Relaxed structures: TaCo

Films of TaCo with (010) faces were cut to different thicknesses. Each has the bulk's composition, and bare surfaces. Indices refer to the conventional cell of the ordered crystal (Cmcm). On the hexagonal axes of the simpler crystal in which Co and Ta aren't told apart, (010) is of the type {10-10}. The in-plane lattice was held at the bulk's, and all atoms relaxed.

TaCo (Cmcm), relaxed in r2SCAN:
{"group": "Cmcm", "cell": {"a": 4.968, "b": 8.293, "c": 8.079}, "sites": [["Co", "4a", 0, 0, 0], ["Co", "8g", 0.2487, 0.0933, 0.25], ["Ta", "4c", 0, 0.1622, 0.75], ["Ta", "8f", 0, 0.3337, 0.0614]]}

TaCo (Cmcm), relaxed in PBEsol:
{"group": "Cmcm", "cell": {"a": 4.938, "b": 8.284, "c": 8.031}, "sites": [["Co", "4a", 0, 0, 0], ["Co", "8g", 0.2494, 0.0925, 0.25], ["Ta", "4c", 0, 0.163, 0.75], ["Ta", "8f", 0, 0.3337, 0.0617]]}

TaCo (Cmcm), relaxed in r2SCAN+rVV10:
{"group": "Cmcm", "cell": {"a": 4.953, "b": 8.272, "c": 8.055}, "sites": [["Co", "4a", 0, 0, 0], ["Co", "8g", 0.2488, 0.0931, 0.25], ["Ta", "4c", 0, 0.1624, 0.75], ["Ta", "8f", 0, 0.3338, 0.0615]]}

The (010) surface of TaCo (Cmcm), 4.1 Å film, relaxed in r2SCAN:
12
Lattice="8.079 0 0 0 4.9682 0 0 0 15.7566" pbc="T T F"
Ta 6.059 2.484 6.424
Ta 4.439 0 6.723
Ta 7.68 0 6.723
Co 2.02 1.19 7.399
Co 2.02 3.778 7.399
Co 0 2.484 7.878
Co 4.04 2.484 7.878
Co 6.059 1.19 8.357
Co 6.059 3.778 8.357
Ta 0.399 0 9.033
Ta 3.64 0 9.033
Ta 2.02 2.484 9.333

The (010) surface of TaCo (Cmcm), 4.1 Å film, relaxed in PBEsol:
12
Lattice="8.0307 0 0 0 4.9383 0 0 0 15.7566" pbc="T T F"
Ta 6.023 2.469 6.422
Ta 4.408 0 6.721
Ta 7.639 0 6.721
Co 2.008 1.189 7.375
Co 2.008 3.749 7.375
Co 0 2.469 7.878
Co 4.015 2.469 7.878
Co 6.023 1.189 8.381
Co 6.023 3.749 8.381
Ta 0.392 0 9.036
Ta 3.623 0 9.036
Ta 2.008 2.469 9.334

The (010) surface of TaCo (Cmcm), 4.1 Å film, relaxed in r2SCAN+rVV10:
12
Lattice="8.0549 0 0 0 4.9533 0 0 0 15.7566" pbc="T T F"
Ta 6.041 2.477 6.427
Ta 4.414 0 6.718
Ta 7.668 0 6.718
Co 2.014 1.189 7.389
Co 2.014 3.764 7.389
Co 0 2.477 7.878
Co 4.027 2.477 7.878
Co 6.041 1.189 8.368
Co 6.041 3.764 8.368
Ta 0.386 0 9.039
Ta 3.641 0 9.039
Ta 2.014 2.477 9.329

The (010) surface of TaCo (Cmcm), 8.3 Å film, relaxed in r2SCAN:
24
Lattice="8.079 0 0 0 4.9682 0 0 0 19.8989" pbc="T T F"
Ta 6.059 2.484 6.353
Ta 4.41 0 6.903
Ta 7.708 0 6.903
Co 2.02 1.201 7.278
Co 2.02 3.768 7.278
Co 4.088 2.484 7.603
Co 8.031 2.484 7.603
Co 6.059 1.262 8.49
Co 6.059 3.706 8.49
Ta 2.02 2.484 9.235
Ta 0.517 0 9.414
Ta 3.522 0 9.414
Ta 4.557 2.484 10.485
Ta 7.562 2.484 10.485
Ta 6.059 0 10.663
Co 2.02 1.222 11.408
Co 2.02 3.746 11.408
Co 0.048 0 12.296
Co 3.991 0 12.296
Co 6.059 1.284 12.621
Co 6.059 3.685 12.621
Ta 0.371 2.484 12.996
Ta 3.669 2.484 12.996
Ta 2.02 0 13.546

The (010) surface of TaCo (Cmcm), 8.3 Å film, relaxed in PBEsol:
24
Lattice="8.0307 0 0 0 4.9383 0 0 0 19.8989" pbc="T T F"
Ta 6.023 2.469 6.356
Ta 4.406 0 6.893
Ta 7.64 0 6.893
Co 2.008 1.17 7.276
Co 2.008 3.769 7.276
Co 4.047 2.469 7.639
Co 7.999 2.469 7.639
Co 6.023 1.252 8.497
Co 6.023 3.687 8.497
Ta 2.008 2.469 9.238
Ta 0.515 0 9.412
Ta 3.501 0 9.412
Ta 4.53 2.469 10.487
Ta 7.516 2.469 10.487
Ta 6.023 0 10.661
Co 2.008 1.217 11.401
Co 2.008 3.721 11.401
Co 0.031 0 12.26
Co 3.984 0 12.26
Co 6.023 1.3 12.623
Co 6.023 3.639 12.623
Ta 0.39 2.469 13.005
Ta 3.625 2.469 13.005
Ta 2.008 0 13.543

The (010) surface of TaCo (Cmcm), 8.3 Å film, relaxed in r2SCAN+rVV10:
24
Lattice="8.0549 0 0 0 4.9533 0 0 0 19.8989" pbc="T T F"
Ta 6.041 2.477 6.356
Ta 4.402 0 6.901
Ta 7.68 0 6.901
Co 2.014 1.192 7.281
Co 2.014 3.761 7.281
Co 4.072 2.477 7.619
Co 8.011 2.477 7.619
Co 6.041 1.258 8.497
Co 6.041 3.696 8.497
Ta 2.014 2.477 9.239
Ta 0.517 0 9.415
Ta 3.51 0 9.415
Ta 4.545 2.477 10.484
Ta 7.538 2.477 10.484
Ta 6.041 0 10.66
Co 2.014 1.219 11.402
Co 2.014 3.734 11.402
Co 0.044 0 12.28
Co 3.983 0 12.28
Co 6.041 1.284 12.618
Co 6.041 3.669 12.618
Ta 0.375 2.477 12.998
Ta 3.653 2.477 12.998
Ta 2.014 0 13.543

The (010) surface of TaCo (Cmcm), 12.4 Å film, relaxed in r2SCAN:
36
Lattice="8.079 0 0 0 4.9682 0 0 0 24.0412" pbc="T T F"
Ta 6.059 2.484 6.362
Ta 4.423 0 6.894
Ta 7.695 0 6.894
Co 2.02 1.202 7.249
Co 2.02 3.766 7.249
Co 4.095 2.484 7.62
Co 8.024 2.484 7.62
Co 6.059 1.27 8.504
Co 6.059 3.699 8.504
Ta 2.02 2.484 9.204
Ta 0.522 0 9.377
Ta 3.517 0 9.377
Ta 6.059 0 10.636
Ta 4.562 2.484 10.635
Ta 7.557 2.484 10.635
Co 2.02 1.256 11.274
Co 2.02 3.712 11.274
Co 0 0 12.021
Co 4.04 0 12.021
Co 6.059 1.256 12.767
Co 6.059 3.712 12.767
Ta 2.02 0 13.405
Ta 0.522 2.484 13.406
Ta 3.517 2.484 13.406
Ta 4.562 0 14.664
Ta 7.557 0 14.664
Ta 6.059 2.484 14.838
Co 2.02 1.27 15.537
Co 2.02 3.699 15.537
Co 0.055 2.484 16.421
Co 3.984 2.484 16.421
Co 6.059 1.202 16.792
Co 6.059 3.766 16.792
Ta 0.384 0 17.148
Ta 3.656 0 17.148
Ta 2.02 2.484 17.679

The (010) surface of TaCo (Cmcm), 12.4 Å film, relaxed in PBEsol:
36
Lattice="8.0307 0 0 0 4.9383 0 0 0 24.0412" pbc="T T F"
Ta 6.023 2.469 6.36
Ta 4.42 0 6.89
Ta 7.626 0 6.89
Co 2.008 1.169 7.255
Co 2.008 3.769 7.255
Co 4.057 2.469 7.654
Co 7.989 2.469 7.654
Co 6.023 1.259 8.509
Co 6.023 3.68 8.509
Ta 2.008 2.469 9.208
Ta 0.52 0 9.381
Ta 3.496 0 9.381
Ta 6.023 0 10.632
Ta 4.534 2.469 10.635
Ta 7.512 2.469 10.635
Co 2.008 1.252 11.279
Co 2.008 3.686 11.279
Co 0 0 12.021
Co 4.015 0 12.021
Co 6.023 1.252 12.762
Co 6.023 3.686 12.762
Ta 2.008 0 13.409
Ta 0.519 2.469 13.406
Ta 3.496 2.469 13.406
Ta 4.535 0 14.661
Ta 7.511 0 14.661
Ta 6.023 2.469 14.833
Co 2.008 1.259 15.532
Co 2.008 3.68 15.532
Co 0.041 2.469 16.387
Co 3.974 2.469 16.387
Co 6.023 1.169 16.786
Co 6.023 3.769 16.786
Ta 0.405 0 17.151
Ta 3.61 0 17.151
Ta 2.008 2.469 17.681

The (010) surface of TaCo (Cmcm), 12.4 Å film, relaxed in r2SCAN+rVV10:
36
Lattice="8.0549 0 0 0 4.9533 0 0 0 24.0412" pbc="T T F"
Ta 6.041 2.477 6.37
Ta 4.417 0 6.898
Ta 7.665 0 6.898
Co 2.014 1.193 7.256
Co 2.014 3.761 7.256
Co 4.08 2.477 7.641
Co 8.002 2.477 7.641
Co 6.041 1.266 8.518
Co 6.041 3.687 8.518
Ta 2.014 2.477 9.209
Ta 0.52 0 9.381
Ta 3.507 0 9.381
Ta 6.041 0 10.639
Ta 4.548 2.477 10.638
Ta 7.535 2.477 10.638
Co 2.014 1.253 11.277
Co 2.014 3.7 11.277
Co 0 0 12.021
Co 4.027 0 12.021
Co 6.041 1.253 12.764
Co 6.041 3.7 12.764
Ta 2.014 0 13.402
Ta 0.52 2.477 13.404
Ta 3.507 2.477 13.404
Ta 4.548 0 14.66
Ta 7.535 0 14.66
Ta 6.041 2.477 14.832
Co 2.014 1.266 15.524
Co 2.014 3.687 15.524
Co 0.053 2.477 16.4
Co 3.975 2.477 16.4
Co 6.041 1.193 16.785
Co 6.041 3.761 16.785
Ta 0.39 0 17.143
Ta 3.638 0 17.143
Ta 2.014 2.477 17.671
